Tetragonal Mo2Co3Ni3 from first principles

This crystal was built from Fe2Co3Ni3 (P4mm; itself made from Ni3Fe by substitution) by replacing Fe by Mo.

PBE: plane-wave DFT (GPAW), gave the structure
SevenNet-0: machine-learned potential, relaxed for itself

Computing times, on virtual CPUs of a shared server
Method | k-points | One run
PBE (GPAW) | 11×11×6 | 4 min on 8 CPUs
SCAN (VASP) | 11×11×6 | not given
SevenNet-0 | n/a | under 1 s on 1 CPU
One run is the wall time to compute the 8-atom cell from scratch, at fixed geometry with those k-points, plus any analysis of its bands, orbitals and charges, which differs between methods.

The density of states is a broadened average over interpolated bands, and can be 20% or more from the value at the Fermi level itself. The properties listed below are for a state with no moment on Co or Ni.

Tetragonal, P4mm (No. 99), with a = 3.608 Å, c = 7.238 Å
Mo 1a (0, 0, 0.008), 1a (0, 0, 0.494)
Co 2c (0, 1/2, 0.249), 1b (1/2, 1/2, 0.495)
Ni 2c (0, 1/2, 0.751), 1b (1/2, 1/2, 0.003)

Method | Formation energy (eV/atom) | Volume per atom (Å³) | Bulk modulus (GPa) | Density of states at E_F (states/eV per atom)
PBE | 0.013 | 11.77 | n/a | 1.20
SevenNet-0 | −0.129 | 11.79 | 249 | n/a

It has no band gap in PBE, and the states at the Fermi level are mainly Mo d, Co d and Ni d. The force field EAM has no result, as it relaxes the crystal to another structure.

At 0 K, SevenNet-0 finds no imaginary vibration in a supercell of 32 atoms.